Monoclinic In3BNP3 from first principles

In3BNP3 was modelled from Ga3BNP3 (Cm; itself made from GaP by substitution) by replacing Ga by In.

We optimised the atoms and lattice with plane-wave r2SCAN in VASP, keeping the symmetry. We then ran the hybrid HSE06 (VASP) on the result. For comparison we relaxed it with PBEsol (VASP) and the machine-learned potential MACE-MPA-0.

Computing times, on virtual CPUs of a shared AMD EPYC server
Method | k-points | One run
r2SCAN (VASP) | 6×6×5 | 3.3 min on 2 CPUs
PBEsol (VASP) | 6×6×5 | 3.2 min on 1 CPU
TPSS (VASP) | 6×6×5 | 5.2 min on 1 CPU
B3LYP (VASP) | 3×3×3 | 1.8 min on 16 CPUs
HSE06 (VASP) | 3×3×3 | 88 s on 16 CPUs
MACE-MPA-0 | n/a | under 1 s on 1 CPU
One run is the wall time to compute the 8-atom cell from scratch, at fixed geometry with those k-points, plus any analysis of its bands, orbitals and charges, which differs between methods.

The formation energy's elemental references include orthorhombic P.

Property | Method and value
Band gap (eV) | r2SCAN gives 0.40, HSE06 gives 0.71, PBEsol gives 0.23
Formation energy (eV/atom) | r2SCAN gives −0.176, PBEsol gives −0.089, MACE-MPA-0 gives −0.053
Volume per atom (Å³) | r2SCAN gives 18.80, PBEsol gives 18.53, MACE-MPA-0 gives 19.21
Bulk modulus (GPa) | r2SCAN gives 96, PBEsol gives 94, MACE-MPA-0 gives 66
Harmonic-mean electron mass (m_e) | r2SCAN gives 0.122
Harmonic-mean hole mass (m_e) | r2SCAN gives 0.27

The hybrid B3LYP in the program VASP disagrees on the band gap, giving 1.07 eV. VdW-DF2 in the program VASP disagrees on the volume per atom, giving 20.74 Å³.

At 0 K, PBEsol finds no imaginary vibration at the zone centre.

Monoclinic, Cm (No. 8), with a = 7.558 Å, b = 7.668 Å, c = 6.309 Å, β = 124.6°
B 2a (0.275, 0, 0.465)
N 2a (0.352, 0, 0.288)
P 4b (0.356, 0.204, 0.712), 2a (0.939, 0, 0.276)
In 4b (0.250, 0.225, 0.024), 2a (0.722, 0, 0.498)

In has 1 N at 2.21 to 2.32 and 3 P at 2.52 to 2.69 Å; B has 1 N at 1.52 and 3 P at 2.04 to 2.10 Å.